Relaxed structures: InAl4As3Sb2

Films of InAl4As3Sb2 were cut with (010) or (100) faces. Each has the bulk's composition, and bare surfaces. Indices refer to the conventional cell of the ordered crystal (Imm2). The in-plane lattice was held at the bulk's, and all atoms relaxed.

The (100) surface of InAl4As3Sb2 (Imm2), 8.4 Å film, relaxed in HSE06 (VASP):
40
Lattice="29.747 0 0 0 4.215 0 0 0 19.3258" pbc="T T F"
Sb 10.063 0 6.126
As 16.42 0 6.064
As 22.521 0 6.148
Sb 28.703 0 6.38
As 4.19 0 6.563
Al 15.308 2.108 6.717
In 21.153 2.108 6.799
Al 8.925 2.108 7.196
Al 27.35 2.108 7.151
Al 3.15 2.108 7.361
Al 17.686 0 8.167
Al 11.641 0 8.289
As 19.036 2.108 8.311
Al 23.6 0 8.353
Sb 13.259 2.108 8.373
Sb 25.197 2.108 8.67
Al 0.063 0 8.821
In 5.656 0 8.766
As 7.25 2.108 8.952
As 1.423 2.108 9.073
As 16.297 0 10.253
As 22.124 0 10.374
Al 14.937 2.108 10.505
In 20.529 2.108 10.56
Sb 10.324 0 10.656
As 4.163 0 11.015
Sb 28.133 0 10.953
Al 8.727 2.108 10.973
Al 26.515 2.108 11.037
Al 2.813 2.108 11.159
Al 18.024 0 11.965
Al 23.799 0 12.129
Al 12.477 0 12.175
In 6.279 0 12.527
Al 0.435 0 12.609
As 19.064 2.108 12.763
Sb 13.829 2.108 12.946
As 7.647 2.108 13.178
Sb 24.937 2.108 13.2
As 1.547 2.108 13.262

The (100) surface of InAl4As3Sb2 (Imm2), 8.4 Å film, relaxed in PBEsol (VASP):
40
Lattice="29.6824 0 0 0 4.218 0 0 0 19.3258" pbc="T T F"
As 16.393 0 6.017
Sb 10.015 0 6.098
As 22.492 0 6.129
Sb 28.678 0 6.402
As 4.175 0 6.57
Al 15.294 2.109 6.719
In 21.134 2.109 6.818
Al 8.906 2.109 7.218
Al 27.33 2.109 7.21
Al 3.143 2.109 7.401
Al 17.646 0 8.129
Al 11.589 0 8.262
Al 23.542 0 8.35
Sb 13.211 2.109 8.343
As 18.99 2.109 8.29
Sb 25.139 2.109 8.687
In 5.622 0 8.783
Al 0.057 0 8.863
As 7.214 2.109 8.967
As 1.413 2.109 9.12
As 16.254 0 10.206
As 22.055 0 10.359
Al 14.898 2.109 10.463
In 20.463 2.109 10.542
Sb 10.298 0 10.639
As 4.149 0 11.036
Sb 28.052 0 10.983
Al 8.701 2.109 10.976
Al 26.43 2.109 11.064
Al 2.805 2.109 11.197
Al 17.984 0 11.925
Al 12.489 0 12.116
Al 23.747 0 12.107
In 6.292 0 12.508
Al 0.452 0 12.607
As 19.016 2.109 12.756
Sb 13.837 2.109 12.924
As 7.651 2.109 13.197
Sb 24.856 2.109 13.228
As 1.552 2.109 13.309

The (100) surface of InAl4As3Sb2 (Imm2), 8.4 Å film, relaxed in r2SCAN (VASP):
40
Lattice="29.7672 0 0 0 4.2203 0 0 0 19.3258" pbc="T T F"
As 16.433 0 6.049
Sb 10.054 0 6.12
As 22.549 0 6.146
Sb 28.741 0 6.393
As 4.186 0 6.573
Al 15.32 2.11 6.683
In 21.174 2.11 6.789
Al 27.376 2.11 7.142
Al 8.908 2.11 7.182
Al 3.148 2.11 7.363
Al 17.7 0 8.151
Al 11.644 0 8.283
Sb 13.269 2.11 8.343
As 19.044 2.11 8.29
Al 23.618 0 8.356
Sb 25.221 2.11 8.661
Al 0.071 0 8.846
In 5.651 0 8.781
As 7.252 2.11 8.953
As 1.431 2.11 9.085
As 16.315 0 10.241
As 22.136 0 10.373
Al 14.955 2.11 10.48
In 20.534 2.11 10.545
Sb 10.337 0 10.665
As 4.161 0 11.036
Sb 28.152 0 10.983
Al 8.734 2.11 10.97
Al 26.528 2.11 11.043
Al 2.816 2.11 11.175
Al 18.032 0 11.963
Al 23.791 0 12.144
Al 12.492 0 12.184
In 6.291 0 12.537
Al 0.436 0 12.642
As 19.069 2.11 12.753
Sb 13.857 2.11 12.933
As 7.665 2.11 13.179
Sb 24.937 2.11 13.206
As 1.549 2.11 13.277
